Relaxed structures: AgSbOTe

Hydrostatic pressure was applied to AgSbOTe. The atoms and the lattice relaxed at each pressure.

AgSbOTe (P3m1), unstable to distortion according to a learned potential, relaxed in PBE+D3(BJ) (VASP):
{"group": "P3m1", "cell": {"a": 3.513, "c": 23.744}, "sites": [["Ag", "1a", 0, 0, 0.2166], ["Ag", "1a", 0, 0, 0.5532], ["Ag", "1a", 0, 0, 0.8836], ["O", "1b", "1/3", "2/3", 0.4254], ["O", "1b", "1/3", "2/3", 0.6321], ["O", "1b", "1/3", "2/3", 0.9315], ["Sb", "1c", "2/3", "1/3", 0.1287], ["Sb", "1c", "2/3", "1/3", 0.4644], ["Sb", "1c", "2/3", "1/3", 0.6755], ["Te", "1a", 0, 0, 0.7712], ["Te", "1b", "1/3", "2/3", 0.0146], ["Te", "1c", "2/3", "1/3", 0.3032]]}

AgSbOTe (P3m1), at 2 GPa, relaxed in PBE+D3(BJ) (VASP):
{"group": "P3m1", "cell": {"a": 3.402, "c": 24.293}, "sites": [["Ag", "1a", 0, 0, 0.2183], ["Ag", "1a", 0, 0, 0.5519], ["Ag", "1a", 0, 0, 0.8829], ["O", "1b", "1/3", "2/3", 0.4205], ["O", "1b", "1/3", "2/3", 0.6299], ["O", "1b", "1/3", "2/3", 0.9334], ["Sb", "1c", "2/3", "1/3", 0.1299], ["Sb", "1c", "2/3", "1/3", 0.463], ["Sb", "1c", "2/3", "1/3", 0.6755], ["Te", "1a", 0, 0, 0.7738], ["Te", "1b", "1/3", "2/3", 0.014], ["Te", "1c", "2/3", "1/3", 0.3068]]}

AgSbOTe (P3m1), at 4 GPa, relaxed in PBE+D3(BJ) (VASP):
{"group": "P3m1", "cell": {"a": 3.348, "c": 24.279}, "sites": [["Ag", "1a", 0, 0, 0.2191], ["Ag", "1a", 0, 0, 0.5517], ["Ag", "1a", 0, 0, 0.8831], ["O", "1b", "1/3", "2/3", 0.4178], ["O", "1b", "1/3", "2/3", 0.6272], ["O", "1b", "1/3", "2/3", 0.9349], ["Sb", "1c", "2/3", "1/3", 0.1301], ["Sb", "1c", "2/3", "1/3", 0.4623], ["Sb", "1c", "2/3", "1/3", 0.6752], ["Te", "1a", 0, 0, 0.7748], ["Te", "1b", "1/3", "2/3", 0.0153], ["Te", "1c", "2/3", "1/3", 0.3084]]}

AgSbOTe (P3m1), at 6 GPa, relaxed in PBE+D3(BJ) (VASP):
{"group": "P3m1", "cell": {"a": 3.183, "c": 25.673}, "sites": [["Ag", "1a", 0, 0, 0.2207], ["Ag", "1a", 0, 0, 0.547], ["Ag", "1a", 0, 0, 0.8889], ["O", "1b", "1/3", "2/3", 0.411], ["O", "1b", "1/3", "2/3", 0.6119], ["O", "1b", "1/3", "2/3", 0.9444], ["Sb", "1c", "2/3", "1/3", 0.132], ["Sb", "1c", "2/3", "1/3", 0.4585], ["Sb", "1c", "2/3", "1/3", 0.6681], ["Te", "1a", 0, 0, 0.7877], ["Te", "1b", "1/3", "2/3", 0.0191], ["Te", "1c", "2/3", "1/3", 0.3107]]}
